Relaxed structures: Co4AsP3S4

In Co4AsP3S4, every S atom was replaced by O, Se or Te. Each began in the structure of Co4AsP3S4, and the atoms and the lattice relaxed within its symmetry.

Co4AsP3O4 (Cm), relaxed in PBEsol (VASP):
{"group": "Cm", "cell": {"a": 8.381, "b": 6.155, "c": 6.502, "beta": 130.13}, "sites": [["As", "2a", 0.2324, 0, 0.3939], ["Co", "2a", 0.1178, 0, 0.9802], ["Co", "2a", 0.124, 0.5, 0.9952], ["Co", "4b", 0.12, 0.2634, 0.5009], ["O", "2a", 0.0205, 0.5, 0.6184], ["O", "2a", 0.498, 0.5, 0.596], ["O", "4b", 0.3498, 0.2475, 0.0992], ["P", "2a", 0.2424, 0.5, 0.4011], ["P", "4b", 0.4094, 0.25, 0.9011]]}

Co4AsP3Se4 (Cm), relaxed in PBEsol (VASP):
{"group": "Cm", "cell": {"a": 9.183, "b": 6.944, "c": 7.183, "beta": 129.28}, "sites": [["As", "2a", 0.3349, 0.5, 0.6333], ["Co", "2a", 0.1116, 0.5, 0.9941], ["Co", "2a", 0.1225, 0, 0.0078], ["Co", "4b", 0.1283, 0.2448, 0.4937], ["P", "2a", 0.3317, 0, 0.6299], ["P", "4b", 0.0477, 0.2493, 0.131], ["Se", "2a", 0.4123, 0.5, 0.3655], ["Se", "2a", 0.4158, 0, 0.3796], ["Se", "4b", 0.2128, 0.2488, 0.8766]]}

Co4AsP3Te4 (Cm), relaxed in PBEsol (VASP):
{"group": "Cm", "cell": {"a": 9.601, "b": 7.248, "c": 7.517, "beta": 129.23}, "sites": [["As", "2a", 0.3343, 0.5, 0.6403], ["Co", "2a", 0.102, 0.5, 0.9915], ["Co", "2a", 0.1129, 0, 0.0049], ["Co", "4b", 0.1354, 0.2449, 0.4908], ["P", "2a", 0.331, 0, 0.6372], ["P", "4b", 0.0556, 0.2491, 0.1383], ["Te", "2a", 0.413, 0.5, 0.3621], ["Te", "2a", 0.4168, 0, 0.3749], ["Te", "4b", 0.2072, 0.2487, 0.8719]]}

Co4AsP3Se4 (Cm), held on the lattice of Co4AsP3S4, relaxed in r2SCAN (VASP):
{"group": "Cm", "cell": {"a": 8.946, "b": 6.791, "c": 7.016, "beta": 129.31}, "sites": [["As", "2a", 0.3357, 0.5, 0.6321], ["Co", "2a", 0.1123, 0.5, 0.9943], ["Co", "2a", 0.1227, 0, 0.0077], ["Co", "4b", 0.1284, 0.2454, 0.4944], ["P", "2a", 0.3324, 0, 0.6285], ["P", "4b", 0.0455, 0.2497, 0.1296], ["Se", "2a", 0.4119, 0.5, 0.3665], ["Se", "2a", 0.4155, 0, 0.3809], ["Se", "4b", 0.214, 0.2488, 0.8774]]}

Co4AsP3Se4 (Cm), held on the lattice of Co4AsP3S4, relaxed in PBEsol (VASP):
{"group": "Cm", "cell": {"a": 8.825, "b": 6.75, "c": 6.933, "beta": 129.12}, "sites": [["As", "2a", 0.3357, 0.5, 0.6344], ["Co", "2a", 0.112, 0.5, 0.9938], ["Co", "2a", 0.1236, 0, 0.0081], ["Co", "4b", 0.1277, 0.2453, 0.4942], ["P", "2a", 0.3319, 0, 0.631], ["P", "4b", 0.0482, 0.2496, 0.1318], ["Se", "2a", 0.4119, 0.5, 0.3633], ["Se", "2a", 0.4163, 0, 0.3793], ["Se", "4b", 0.2115, 0.2489, 0.8754]]}
